Trigonal SnGe3Pb8 from first principles

This crystal was built from SnGe3Si8 (P3m1; itself made from Si by substitution) by replacing Si by Pb.

How was it computed?
r2SCAN: meta-GGA DFT (our DFT code), gave the structure
HSE06: hybrid DFT (VASP), at the r2SCAN geometry
PBEsol: plane-wave DFT (our DFT code), relaxed for itself

Computing times, on virtual CPUs of a shared AMD EPYC server
Method | k-points | One run
r2SCAN (our DFT code) | 8×8×2 | 2.4 min on 1 CPU
PBEsol (our DFT code) | 8×8×2 | 87 s on 1 CPU
rSCAN (GPAW) | 8×8×2 | not given
TASK (VASP) | 8×8×2 | not given
HSE06 (VASP) | 8×8×2 | not given
HISS+SOC (our DFT code) | 8×8×2 | 12 min on 16 CPUs
One run is the wall time to compute the 12-atom cell from scratch, at fixed geometry with those k-points, plus any analysis of its bands, orbitals and charges, which differs between methods. HSE06 (VASP) takes its exact exchange from every second k-point along each axis.

A machine-learned potential finds that this structure, once disturbed, distorts and gains at least 93 meV per atom. HSE06 tends to make a metal's bands too wide and its moments too large, so a GGA is often nearer to measurement. The density of states is a broadened average over interpolated bands, and can be 20% or more from the value at the Fermi level itself.

Where are the atoms?
The crystal is trigonal (P3m1). Its primitive cell in POSCAR format:
SnGe3Pb8
1.0
4.6573 0 0
-2.3286 4.0333 0
0 0 23.2114
Pb Ge Sn
8 3 1
Direct
0.6667 0.3333 0.0856
0.3333 0.6667 0.2926
0 0 0.2397
0.6667 0.3333 0.474
0.3333 0.6667 0.4208
0 0 0.6282
0.3333 0.6667 0.7831
0.6667 0.3333 0.9553
0 0 0.1218
0.6667 0.3333 0.5917
0 0 0.7473
0.3333 0.6667 0.91

What does the calculation predict?
Property | Method and value
Formation energy (eV/atom) | r2SCAN gives 0.210, PBEsol gives 0.297
Volume per atom (Å³) | r2SCAN gives 36.33, PBEsol gives 35.80
Bulk modulus (GPa) | PBEsol gives 36
Density of states within 0.4 eV of E_F (states/eV per atom) | r2SCAN gives 0.23, HSE06 gives 0.19, PBEsol gives 0.26
Shear modulus (GPa) | PBEsol gives 12
Debye temperature from elasticity (K) | PBEsol gives 129

It has no band gap in r2SCAN. It has none in HSE06 or HISS+SOC either.

What is known of its stability?
At 0 K, r2SCAN finds no imaginary vibration at the zone centre, though the machine-learned potential PET-MAD-S 1.6 finds a vibration that is very soft or unstable. In r2SCAN it is unstable against its elements.